Crystal record: TiSiCO6 (P2)

TiSiCO6 was derived from SnSi2O6 (C222; itself made from SiO2 by substitution) by replacing Sn by Ti, then replacing 50% of the Si by C in an ordered pattern.

Structure relaxed by PBEsol in the program VASP. Also run on that structure: the hybrid B3LYP (VASP). Relaxed separately: the machine-learned potential MACE-MPA-0.

A machine-learned potential finds that this structure, once disturbed, distorts and gains at least 36 meV per atom. The B3LYP k-mesh misses a band edge, which was reached by a step of 0.15 eV along the PBEsol bands. The formation energy's elemental references include diamond-cubic C.

The crystal is monoclinic (P2). Its primitive cell in POSCAR format:
TiSiCO6
1.0
2.4442 -4.6009 0
2.3147 4.5306 0
0 0 5.5359
O C Si Ti
6 1 1 1
Direct
0.446 0.1845 0.8009
0.178 0.3896 0.185
0.2362 0.8163 0.5151
0.554 0.8155 0.8009
0.822 0.6104 0.185
0.7638 0.1837 0.5151
0.5 0 0.6569
0 0.5 0.3529
0.5 0.5 0.9881

Ti has 4 O at 1.79 to 1.80 Å; Si has 4 O at 1.62 to 1.63 Å; C has 4 O at 1.38 Å.

At 0 K, PBEsol finds it unstable, with imaginary vibration at the zone centre (down to 117i cm⁻¹).

Property | Method and value
Band gap (eV) | PBEsol gives 3.75, B3LYP gives 5.67
Formation energy (eV/atom) | PBEsol gives −2.273, MACE-MPA-0 gives −2.336
Volume per atom (Å³) | PBEsol gives 13.36, MACE-MPA-0 gives 13.58
Mean electronic permittivity | PBEsol gives 3.16

In PBEsol the gap is indirect; the valence edge is mainly O p; the conduction edge is mainly Ti d.

Computing times, on virtual CPUs of a shared server
Method | k-points | One run
PBEsol (VASP) | 6×6×5 | not given
rSCAN (GPAW) | 6×6×5 | 8.2 min on 8 CPUs
B3LYP (VASP) | 3×3×3 | not given
MACE-MPA-0 | n/a | under 1 s on 1 CPU
One run is the wall time to compute the 9-atom cell from scratch, at fixed geometry with those k-points, plus any analysis of its bands, orbitals and charges, which differs between methods.